Relaxed structures: Ga2S3

In Ga2S3, one S atom in 18 (site 1 of 3) was replaced by As, Se or Sb. All runs used one cell of 30 atoms, in which the atoms and the lattice relaxed.

Ga2S3 (P61), relaxed in r2SCAN:
{"group": "P6_1", "cell": {"a": 6.477, "c": 18.145}, "sites": [["Ga", "6a", 0.0056, 0.3313, 0], ["Ga", "6a", 0.0181, 0.3641, 0.6636], ["S", "6a", 0.0013, 0.3454, 0.8721], ["S", "6a", 0.0131, 0.6742, 0.7112], ["S", "6a", 0.015, 0.3341, 0.5363]]}

Ga2S3 (P61), relaxed in HSE03:
{"group": "P6_1", "cell": {"a": 6.526, "c": 18.175}, "sites": [["Ga", "6a", 0.0054, 0.3318, 0.0001], ["Ga", "6a", 0.0198, 0.3652, 0.6634], ["S", "6a", 0.0017, 0.3427, 0.8722], ["S", "6a", 0.0178, 0.6746, 0.7115], ["S", "6a", 0.0194, 0.3375, 0.5361]]}

As substituting for S (site 1 of 3) in Ga2S3 (P61), 1 in 18, spin-polarized, relaxed in r2SCAN:
30
Lattice="6.5439 0.0271 -0.0332 -3.2485 5.5557 0.0765 -0.0932 0.1943 18.199" pbc="T T T"
Ga -1.134 2.042 0.043
S 4.231 0.158 0.685
S 4.184 3.889 0.75
S 0.945 1.995 0.822
Ga 4.328 0.138 3.001
Ga 4.294 3.667 3.04
S 2.104 3.743 3.792
S -1.152 5.577 3.781
S 5.337 1.906 3.851
Ga 2.142 3.847 6.108
Ga -0.964 5.532 6.083
S 1.122 1.855 6.761
S 4.358 3.727 6.783
S 1.053 5.558 6.969
Ga 1.248 1.976 9.07
Ga 4.309 3.766 9.096
S -0.985 1.879 9.765
S -1.035 5.562 9.888
S 2.282 3.712 9.954
Ga -1.063 1.984 12.069
Ga -1.108 5.552 12.216
S 1.13 1.953 12.802
S 1.129 5.634 12.808
S -2.075 3.711 13.039
Ga 4.162 0.293 15.043
Ga 1.09 2.01 15.163
As -1.22 2.249 15.799
S 2.116 0.182 15.892
S 2.149 4.003 15.88
Ga 1.884 3.954 18.186

As substituting for S (site 1 of 3) in Ga2S3 (P61), 1 in 18, spin-polarized, relaxed in PBEsol (doubtful):
30
Lattice="6.4593 0.0216 -0.0342 -3.2107 5.4653 0.0771 -0.0955 0.1929 18.0811" pbc="T T T"
S 4.116 0.161 0.658
S 4.162 3.88 0.748
S 0.947 1.92 0.831
Ga 4.279 0.132 2.971
Ga 4.249 3.611 3.026
S 2.052 0.08 3.682
S 5.331 1.87 3.837
S 2.049 3.623 3.751
Ga 2.125 3.78 6.064
Ga -0.946 5.445 6.053
S 1.055 1.821 6.722
S 4.338 3.596 6.721
S 1.073 5.509 6.941
Ga 1.235 1.942 9.025
Ga 4.271 3.698 9.034
S -0.991 1.784 9.698
S -0.94 5.467 9.812
S 2.246 3.698 9.91
Ga -1.057 1.921 11.999
Ga -1.1 5.459 12.142
S 1.131 1.962 12.721
S 1.128 5.469 12.749
S 4.322 3.658 12.893
Ga 4.108 0.309 14.981
Ga 1.001 1.965 15.095
As -1.312 2.386 15.639
S 2.17 3.927 15.782
S -1.176 5.551 15.854
Ga -1.213 2.206 18.082
Ga 1.872 3.892 18.084

As substituting for S (site 1 of 3) in Ga2S3 (P61), 1 in 18, spin-polarized, relaxed in HSE03:
30
Lattice="6.6002 0.0284 -0.0328 -3.2755 5.5957 0.0797 -0.0928 0.2065 18.2288" pbc="T T T"
Ga -1.144 2.065 0.055
S 4.287 0.165 0.685
S 4.202 3.904 0.748
S 0.939 2.036 0.832
Ga 4.356 0.142 3.006
Ga 4.32 3.695 3.045
S 2.129 3.794 3.804
S -1.155 5.597 3.787
S 5.348 1.922 3.862
Ga 2.16 3.879 6.123
Ga -0.971 5.567 6.094
S 1.158 1.869 6.771
S 4.381 3.776 6.799
S 1.046 5.576 6.991
Ga 1.266 1.993 9.084
Ga 4.345 3.796 9.115
S -0.976 1.92 9.78
S -1.069 5.604 9.912
S 2.316 3.72 9.979
Ga -1.063 2.012 12.088
Ga -1.113 5.598 12.243
S 1.137 1.958 12.818
S 1.134 5.706 12.822
S -2.042 3.742 13.09
Ga 4.194 0.305 15.054
Ga 1.116 2.041 15.178
As -1.208 2.249 15.826
S 2.145 0.212 15.908
S 2.148 4.048 15.902
Ga 1.891 3.997 18.215

As substituting for S (site 1 of 3) in Ga2S3 (P61), 1 in 18, spin-polarized, relaxed in HSE06:
30
Lattice="6.5945 0.0289 -0.0325 -3.2722 5.5915 0.0785 -0.0917 0.2034 18.2192" pbc="T T T"
Ga -1.142 2.061 0.061
S 4.285 0.163 0.686
S 4.199 3.9 0.748
S 0.941 2.033 0.833
Ga 4.352 0.14 3.006
Ga 4.316 3.692 3.043
S 2.128 3.791 3.802
S -1.154 5.591 3.785
S 5.344 1.92 3.858
Ga 2.158 3.875 6.12
Ga -0.97 5.562 6.09
S 1.158 1.867 6.767
S 4.377 3.774 6.795
S 1.046 5.573 6.984
Ga 1.264 1.992 9.078
Ga 4.342 3.793 9.11
S -0.975 1.919 9.776
S -1.069 5.6 9.904
S 2.312 3.719 9.969
Ga -1.062 2.013 12.082
Ga -1.111 5.593 12.233
S 1.137 1.957 12.81
S 1.134 5.703 12.813
S -2.04 3.741 13.08
Ga 4.189 0.299 15.044
Ga 1.12 2.038 15.167
As -1.2 2.233 15.825
S 2.143 0.209 15.899
S 2.147 4.042 15.893
Ga 1.891 3.99 18.205

Se substituting for S (site 1 of 3) in Ga2S3 (P61), 1 in 18, relaxed in r2SCAN:
30
Lattice="6.4959 0.0071 -0.0073 -3.2418 5.6076 0.0089 -0.0203 0.0169 18.2208" pbc="T T T"
Ga -1.034 1.87 0.063
S 4.257 0.015 0.722
S 4.23 3.752 0.702
S 1.033 1.907 0.831
Ga 4.344 0.033 3.047
Ga 4.297 3.578 3.007
S -1.13 5.525 3.722
S 5.341 1.829 3.848
S 2.115 3.684 3.766
Ga -0.946 5.51 6.032
Ga 2.148 3.791 6.087
S 1.129 1.797 6.737
S 4.354 3.683 6.782
S 1.08 5.541 6.895
Ga 1.239 1.943 9.046
Ga 4.286 3.753 9.105
S -0.984 1.872 9.766
S -1.011 5.6 9.809
S 2.234 3.709 9.909
Ga -1.062 2.033 12.078
Ga -1.107 5.581 12.13
S 4.363 0.081 12.787
S 1.129 1.935 12.83
S -2.112 3.782 12.917
Ga 4.16 0.093 15.103
Ga 1.117 1.855 15.159
Se -1.191 2.086 15.858
S 2.122 3.849 15.859
S 2.13 0.075 15.966
Ga 1.991 3.695 18.179

Se substituting for S (site 1 of 3) in Ga2S3 (P61), 1 in 18, relaxed in PBEsol:
30
Lattice="6.4255 0.0066 -0.0081 -3.207 5.546 0.0106 -0.0225 0.0213 18.0917" pbc="T T T"
Ga -1.028 1.852 0.059
S 4.151 0.021 0.699
S 4.206 3.76 0.694
S 1.039 1.849 0.835
Ga 4.293 0.03 3.023
Ga 4.25 3.544 2.994
S 2.056 3.595 3.724
S -1.149 5.511 3.694
S 5.324 1.808 3.831
Ga 2.125 3.746 6.044
Ga -0.94 5.454 5.998
S 1.062 1.774 6.688
S 4.331 3.589 6.718
S 1.09 5.517 6.86
Ga 1.221 1.921 8.992
Ga 4.243 3.711 9.041
S -0.998 1.803 9.695
S -0.94 5.534 9.727
S 2.19 3.706 9.852
Ga -1.052 2.005 12.001
Ga -1.093 5.523 12.048
S 4.345 0.035 12.695
S 1.15 1.964 12.722
S -2.131 3.74 12.84
Ga 4.117 0.099 15.006
Ga 1.1 1.846 15.052
Se -1.209 2.132 15.727
S 2.149 3.818 15.745
S 2.082 0.046 15.864
Ga 1.971 3.661 18.059

Se substituting for S (site 1 of 3) in Ga2S3 (P61), 1 in 18, relaxed in HSE03:
30
Lattice="6.5462 0.0087 -0.0077 -3.2656 5.6474 0.0099 -0.0215 0.0198 18.2527" pbc="T T T"
Ga -1.046 1.887 0.064
S 4.309 0.021 0.724
S 4.244 3.762 0.7
S 1.022 1.946 0.838
Ga 4.324 3.6 3.01
Ga 4.374 0.034 3.053
S -1.129 5.54 3.727
S 2.14 3.73 3.775
S 5.353 1.842 3.86
Ga -0.95 5.541 6.04
Ga 2.166 3.817 6.099
S 1.165 1.806 6.746
S 4.377 3.728 6.796
S 1.076 5.555 6.914
Ga 1.259 1.956 9.059
Ga 4.323 3.78 9.123
S -0.972 1.906 9.78
S -1.036 5.639 9.829
S 2.27 3.713 9.933
Ga -1.062 2.054 12.095
Ga -1.111 5.624 12.154
S 4.389 0.109 12.806
S 1.13 1.933 12.854
S -2.098 3.812 12.944
Ga 4.19 0.107 15.126
Ga 1.125 1.874 15.187
Se -1.192 2.093 15.885
S 2.114 3.883 15.885
S 2.157 0.099 15.994
Ga 1.996 3.729 18.209

Se substituting for S (site 1 of 3) in Ga2S3 (P61), 1 in 18, relaxed in HSE06:
30
Lattice="6.54 0.0085 -0.0076 -3.2626 5.6424 0.0098 -0.0214 0.0193 18.239" pbc="T T T"
Ga -1.045 1.886 0.064
S 4.305 0.02 0.724
S 4.24 3.758 0.7
S 1.022 1.943 0.835
Ga 4.32 3.597 3.007
Ga 4.369 0.034 3.051
S -1.128 5.535 3.724
S 2.138 3.727 3.772
S 5.35 1.84 3.855
Ga -0.95 5.536 6.035
Ga 2.163 3.813 6.095
S 1.164 1.805 6.742
S 4.372 3.725 6.792
S 1.075 5.552 6.907
Ga 1.257 1.954 9.053
Ga 4.319 3.776 9.117
S -0.972 1.904 9.774
S -1.036 5.634 9.822
S 2.266 3.71 9.924
Ga -1.061 2.052 12.086
Ga -1.11 5.619 12.145
S 4.385 0.109 12.797
S 1.128 1.931 12.845
S -2.098 3.808 12.933
Ga 4.187 0.106 15.115
Ga 1.124 1.872 15.176
Se -1.19 2.09 15.874
S 2.112 3.879 15.873
S 2.155 0.098 15.981
Ga 1.994 3.725 18.195

Sb substituting for S (site 1 of 3) in Ga2S3 (P61), 1 in 18, spin-polarized, relaxed in PBEsol (doubtful):
30
Lattice="6.4987 0.0343 -0.045 -3.2193 5.4573 0.0922 -0.126 0.2242 18.2598" pbc="T T T"
Ga -1.096 2.033 0.133
Ga 1.998 3.712 0.051
S 4.156 0.182 0.705
S 4.183 3.91 0.83
S 0.996 1.936 0.894
Ga 4.271 0.138 3.027
Ga 4.245 3.633 3.107
S 2.045 0.086 3.75
S 2.049 3.633 3.833
S 5.334 1.878 3.88
Ga 2.127 3.802 6.144
Ga -0.961 5.448 6.137
S 1.05 1.838 6.786
S 4.345 3.617 6.795
S 1.058 5.518 7.025
Ga 1.235 1.955 9.085
Ga 4.286 3.703 9.11
S -0.988 1.785 9.782
S -0.95 5.467 9.876
S 2.257 3.697 9.98
Ga -1.049 1.917 12.084
Ga -1.087 5.469 12.198
S 1.145 1.962 12.811
S 1.135 5.467 12.839
S -2.15 3.651 12.957
Ga 4.094 0.298 15.056
Ga 1.024 1.988 15.194
Sb -1.427 2.574 15.79
S 2.178 3.973 15.975
S -1.194 5.523 15.984

Sb substituting for S (site 1 of 3) in Ga2S3 (P61), 1 in 18, spin-polarized, relaxed in HSE06:
30
Lattice="6.6306 0.048 -0.0472 -3.2737 5.5735 0.102 -0.1337 0.2565 18.3641" pbc="T T T"
Ga -1.143 2.097 0.16
S 4.308 0.204 0.717
S 4.208 3.945 0.827
S 0.959 2.063 0.886
Ga 4.343 0.163 3.041
Ga 4.318 3.723 3.115
S 5.348 1.936 3.896
S 2.131 3.807 3.875
S -1.161 5.592 3.863
Ga 2.165 3.901 6.189
Ga -0.977 5.565 6.167
S 1.158 1.891 6.826
S 4.39 3.802 6.857
S 1.038 5.581 7.065
Ga 1.272 2.005 9.135
Ga 4.365 3.803 9.172
S -0.969 1.914 9.841
S 2.337 3.718 10.037
S -1.068 5.59 9.972
Ga -1.06 1.983 12.148
Ga -1.096 5.597 12.297
S 1.137 1.955 12.886
S 1.139 5.684 12.901
S -2.071 3.737 13.092
Ga 4.181 0.327 15.122
Ga 1.121 2.076 15.267
Sb -1.35 2.506 15.895
S 2.165 4.092 16.061
S -1.15 5.785 16.08
Ga 1.871 4.065 18.389
